Crystal record: Sr8Pt3Au5As8 (Amm2)

This crystal was built from SrPtAs (P63/mmc) by replacing 62.5% of the Pt by Au in an ordered pattern.

PBE: plane-wave DFT, gave the structure
MACE-MPA-0: machine-learned potential, relaxed for itself

Computing times, on virtual CPUs of a shared Intel Xeon (Granite Rapids) server
Method | k-points | One run
PBE | 4×4×3 | 1.7 min on 2 CPUs
r2SCAN | 4×4×3 | 3 min on 2 CPUs
MACE-MPA-0 | n/a | under 1 s on 1 CPU
One run is the wall time to compute the 24-atom cell from scratch, at fixed geometry with those k-points, plus any analysis of its bands, orbitals and charges, which differs between methods.

The density of states is a broadened average over interpolated bands, and can be 20% or more from the value at the Fermi level itself. The orbitals' densities at the program's own Fermi level add up to more than the PBE density of states. Two such values in three are over 10% too low, and some by half.

data_Sr8Pt3Au5As8
_symmetry_space_group_name_H-M 'Amm2'
_symmetry_Int_Tables_number 38
_cell_length_a 8.87
_cell_length_b 8.819
_cell_length_c 15.362
_cell_angle_alpha 90
_cell_angle_beta 90
_cell_angle_gamma 90
loop_
_atom_site_label
_atom_site_fract_x
_atom_site_fract_y
_atom_site_fract_z
As1 0.5 0 0.3274
As2 0.5 0.2496 0.0875
As3 0.5 0 0.8279
As4 0 0 0.1673
As5 0 0.2568 0.4146
As6 0 0 0.6714
Sr1 0.251 0.2534 0.2491
Sr2 0.2528 0 0.5027
Sr3 0.2515 0 0.0001
Au1 0 0 0.335
Au2 0 0.2517 0.0824
Pt1 0 0 0.8334
Pt2 0.5 0 0.1657
Au3 0.5 0.2495 0.4175
Pt3 0.5 0 0.6657

At 0 K, MACE-MPA-0 finds no imaginary vibration at the zone centre.

Property | PBE | MACE-MPA-0
Formation energy (eV/atom) | −0.972 | −0.967
Volume per atom (Å³) | 25.04 | 24.79
Bulk modulus (GPa) | n/a | 63
Density of states within 0.4 eV of E_F (states/eV per atom) | 0.24 | n/a

It has no band gap in PBE, and the states at the Fermi level are mainly Pt d and As p.